Relaxed structures: NbN

In NbN, every Nb atom was replaced by Ti, Zr or Ta. Each began in the structure of NbN, and the atoms and the lattice relaxed within its symmetry.

ZrN (Fm-3m), held on the lattice of NbN, relaxed in PBE (VASP):
{"group": "Fm-3m", "cell": {"a": 4.418}, "sites": [["N", "4a", 0, 0, 0], ["Zr", "4b", 0, 0, 0.5]]}
